Relaxed structures: Lu2S3

A uniaxial stress strained Lu2S3 along [001]. Positive strain is tensile. The atoms and the rest of the lattice relaxed, so that the only stress is the imposed one.

Lu2S3 (Pnma), relaxed in r2SCAN (VASP):
{"group": "Pnma", "cell": {"a": 10.411, "b": 3.771, "c": 10.381}, "sites": [["Lu", "4c", 0.0112, 0.75, 0.8132], ["Lu", "4c", 0.1914, 0.75, 0.4958], ["S", "4c", 0.0463, 0.25, 0.6273], ["S", "4c", 0.1182, 0.75, 0.0558], ["S", "4c", 0.2256, 0.25, 0.3076]]}

Lu2S3 (Pnma), relaxed in PBEsol (GPAW):
{"group": "Pnma", "cell": {"a": 10.323, "b": 3.732, "c": 10.159}, "sites": [["Lu", "4c", 0.0121, 0.75, 0.8125], ["Lu", "4c", 0.1935, 0.75, 0.4986], ["S", "4c", 0.0448, 0.25, 0.6255], ["S", "4c", 0.1188, 0.75, 0.0557], ["S", "4c", 0.2265, 0.25, 0.3042]]}

Lu2S3 (Pnma), -2% uniaxial strain along [001], relaxed in r2SCAN (VASP):
{"group": "Pnma", "cell": {"a": 10.488, "b": 3.786, "c": 10.174}, "sites": [["Lu", "4c", 0.0112, 0.75, 0.8129], ["Lu", "4c", 0.1931, 0.75, 0.497], ["S", "4c", 0.0459, 0.25, 0.6263], ["S", "4c", 0.1182, 0.75, 0.0556], ["S", "4c", 0.226, 0.25, 0.3045]]}

Lu2S3 (Pnma), -2% uniaxial strain along [001], relaxed in PBEsol (GPAW):
{"group": "Pnma", "cell": {"a": 10.396, "b": 3.748, "c": 9.955}, "sites": [["Lu", "4c", 0.0117, 0.75, 0.8124], ["Lu", "4c", 0.1948, 0.75, 0.4993], ["S", "4c", 0.0445, 0.25, 0.6245], ["S", "4c", 0.1192, 0.75, 0.056], ["S", "4c", 0.2273, 0.25, 0.3014]]}

Lu2S3 (Pnma), -1% uniaxial strain along [001], relaxed in r2SCAN (VASP):
{"group": "Pnma", "cell": {"a": 10.45, "b": 3.778, "c": 10.278}, "sites": [["Lu", "4c", 0.0112, 0.75, 0.8131], ["Lu", "4c", 0.1922, 0.75, 0.4963], ["S", "4c", 0.0461, 0.25, 0.6268], ["S", "4c", 0.1182, 0.75, 0.0556], ["S", "4c", 0.2258, 0.25, 0.306]]}

Lu2S3 (Pnma), -1% uniaxial strain along [001], relaxed in PBEsol (GPAW):
{"group": "Pnma", "cell": {"a": 10.359, "b": 3.74, "c": 10.057}, "sites": [["Lu", "4c", 0.012, 0.75, 0.8125], ["Lu", "4c", 0.1942, 0.75, 0.499], ["S", "4c", 0.0446, 0.25, 0.625], ["S", "4c", 0.119, 0.75, 0.0558], ["S", "4c", 0.2269, 0.25, 0.3028]]}

Lu2S3 (Pnma), +1% uniaxial strain along [001], relaxed in r2SCAN (VASP):
{"group": "Pnma", "cell": {"a": 10.374, "b": 3.765, "c": 10.486}, "sites": [["Lu", "4c", 0.0116, 0.75, 0.8128], ["Lu", "4c", 0.1911, 0.75, 0.4957], ["S", "4c", 0.0466, 0.25, 0.6275], ["S", "4c", 0.1178, 0.75, 0.0562], ["S", "4c", 0.2254, 0.25, 0.3092]]}

Lu2S3 (Pnma), +1% uniaxial strain along [001], relaxed in PBEsol (GPAW):
{"group": "Pnma", "cell": {"a": 10.288, "b": 3.724, "c": 10.26}, "sites": [["Lu", "4c", 0.0122, 0.75, 0.8126], ["Lu", "4c", 0.1929, 0.75, 0.4982], ["S", "4c", 0.0451, 0.25, 0.6261], ["S", "4c", 0.1187, 0.75, 0.0557], ["S", "4c", 0.2262, 0.25, 0.3058]]}

Lu2S3 (Pnma), +2% uniaxial strain along [001], relaxed in r2SCAN (VASP):
{"group": "Pnma", "cell": {"a": 10.326, "b": 3.758, "c": 10.59}, "sites": [["Lu", "4c", 0.0109, 0.75, 0.8128], ["Lu", "4c", 0.1903, 0.75, 0.4947], ["S", "4c", 0.047, 0.25, 0.6279], ["S", "4c", 0.1179, 0.75, 0.0564], ["S", "4c", 0.2256, 0.25, 0.3104]]}

Lu2S3 (Pnma), +2% uniaxial strain along [001], relaxed in PBEsol (GPAW):
{"group": "Pnma", "cell": {"a": 10.252, "b": 3.717, "c": 10.362}, "sites": [["Lu", "4c", 0.0121, 0.75, 0.8126], ["Lu", "4c", 0.1923, 0.75, 0.4978], ["S", "4c", 0.0454, 0.25, 0.6266], ["S", "4c", 0.1185, 0.75, 0.0557], ["S", "4c", 0.2259, 0.25, 0.3073]]}

Lu2S3 (Pnma), +2% uniaxial strain along [001], other dimensions held, relaxed in r2SCAN (VASP):
{"group": "Pnma", "cell": {"a": 10.414, "b": 3.772, "c": 10.59}, "sites": [["Lu", "4c", 0.0105, 0.75, 0.8133], ["Lu", "4c", 0.1897, 0.75, 0.4943], ["S", "4c", 0.0469, 0.25, 0.6281], ["S", "4c", 0.118, 0.75, 0.0561], ["S", "4c", 0.2254, 0.25, 0.3107]]}

Lu2S3 (Pnma), +2% uniaxial strain along [001], other dimensions held, relaxed in PBEsol (GPAW):
{"group": "Pnma", "cell": {"a": 10.323, "b": 3.732, "c": 10.362}, "sites": [["Lu", "4c", 0.0118, 0.75, 0.8126], ["Lu", "4c", 0.1922, 0.75, 0.4976], ["S", "4c", 0.0453, 0.25, 0.6265], ["S", "4c", 0.1185, 0.75, 0.0555], ["S", "4c", 0.226, 0.25, 0.3074]]}
